Relaxed structures: NaScP2S6

The amount of Ge in NaScP2S6 was varied, by putting it in place of one P atom in cells of 40 and 20 atoms. In each cell the atoms and the lattice relaxed.

Ge substituting for P in NaScP2S6 (Fdd2), 12.5% Ge, spin-polarized, relaxed in r2SCAN:
40
Lattice="8.2379 0.0061 -0.0292 0.0073 11.3337 -0.083 -0.0404 -5.7471 10.9785" pbc="T T T"
S 8.063 8.346 -0.052
Na 8.219 0.047 0.007
Na 4.062 5.704 -0.049
P 5.291 9.158 1.638
S 2.308 0.284 1.733
P 2.991 2.193 1.66
P 1.163 3.476 1.679
P 7.081 7.828 1.661
S 1.846 5.379 1.841
S 6.378 5.929 1.759
S 5.991 -0.286 1.87
S 4.109 8.755 3.229
S 4.117 2.578 3.297
S 0.011 3.049 3.288
S 8.201 8.211 3.299
Sc 4.051 0.003 3.599
Sc 8.214 5.628 3.572
S 2.16 -0.085 5.273
S 5.973 0.107 5.396
Na 2.039 2.801 5.431
S 6.361 5.412 5.381
S 1.823 5.762 5.412
Na 6.099 8.397 5.44
Ge 3.043 -0.749 7.137
P 5.113 0.653 7.142
P 7.314 4.945 7.114
P 0.882 6.256 7.147
S 3.891 -2.736 7.338
S 4.378 2.533 7.271
S 8.021 3.046 7.272
S 0.169 -3.183 7.352
S 6.165 5.355 8.732
S 6.237 0.227 8.758
S 2.006 5.838 8.769
S 1.915 -0.332 8.933
Sc 2.053 -2.885 9.129
Sc 6.214 2.802 9.106
S 3.913 -3.036 10.928
S 0.173 -2.763 10.934
S 4.326 2.93 10.864

Ge substituting for P in NaScP2S6 (Fdd2), 12.5% Ge, spin-polarized, relaxed in PBEsol:
40
Lattice="8.1903 0.0067 -0.0298 0.0082 11.2127 -0.092 -0.0417 -5.6951 10.9071" pbc="T T T"
S 8.023 8.235 -0.081
Na 8.167 0.047 -0.008
P 2.98 2.158 1.646
P 7.044 7.733 1.641
P 5.261 9.069 1.624
S 2.287 0.249 1.736
P 1.157 3.443 1.664
S 1.849 5.346 1.846
S 6.33 5.834 1.757
S 5.976 -0.257 1.895
S 8.18 3.01 3.233
S 4.065 8.651 3.205
S 4.115 2.556 3.278
S 8.179 8.127 3.272
Sc 8.164 5.564 3.539
Sc 4.027 0.001 3.585
S 2.135 -0.114 5.218
S 5.935 0.126 5.337
S 6.316 5.335 5.314
S 1.817 5.714 5.345
Na 2.029 2.762 5.377
Na 6.065 8.318 5.381
Ge 3.031 -0.747 7.098
P 5.066 0.643 7.097
P 7.266 4.88 7.056
P 0.88 6.191 7.09
S 4.346 2.537 7.241
S 7.981 2.981 7.232
S 0.16 -3.126 7.326
S 3.875 -2.748 7.313
S 6.226 0.222 8.701
S 6.104 5.305 8.666
S 2.012 5.754 8.707
S 1.87 -0.339 8.887
Sc 6.173 2.768 9.035
Sc 2.044 -2.867 9.068
S 3.901 -3.037 10.833
S 0.167 -2.725 10.839
Na 4.003 -0.049 10.832
S 4.296 2.921 10.768

Ge substituting for P in NaScP2S6 (Fdd2), 25% Ge, spin-polarized, relaxed in r2SCAN:
20
Lattice="4.1074 5.6863 -0.1153 -4.104 5.682 -0.0498 -4.1859 -0.1597 11.0249" pbc="T T T"
Na 4.019 5.76 -0.078
S -0.138 8.408 -0.067
P -1.133 7.859 1.623
P 1.161 3.48 1.669
S -1.823 5.952 1.661
S 1.854 5.374 1.85
S -0.029 3.058 3.251
S -0.036 8.218 3.282
Sc -0.101 5.637 3.558
S -1.984 5.484 5.243
S 1.819 5.728 5.357
Na -2.174 8.372 5.408
Ge -1.072 4.874 7.117
P -3.147 0.583 7.222
S -3.873 2.469 7.34
S -4.343 8.554 7.3
S -6.122 5.845 8.783
S -2.23 5.282 8.906
Sc -2.036 2.758 9.178
S -3.95 2.842 10.949

Ge substituting for P in NaScP2S6 (Fdd2), 25% Ge, spin-polarized, relaxed in PBEsol:
20
Lattice="4.0763 5.6243 -0.1312 -4.0767 5.6228 -0.0555 -4.1702 -0.1785 10.955" pbc="T T T"
Na 3.982 5.71 -0.117
S -0.123 8.306 -0.098
S -1.819 5.856 1.642
P -1.12 7.763 1.597
P 1.154 3.449 1.654
S 1.861 5.339 1.867
S -0.056 3.01 3.22
S -0.017 8.13 3.257
Sc -0.112 5.57 3.527
S -1.996 5.384 5.17
S 1.797 5.673 5.285
Na -2.172 8.27 5.344
Ge -1.083 4.797 7.057
P -3.14 0.568 7.179
S -3.864 2.46 7.315
S -4.313 8.418 7.265
S -6.067 5.765 8.726
S -2.267 5.211 8.838
Sc -2.03 2.709 9.113
S -3.94 2.822 10.851
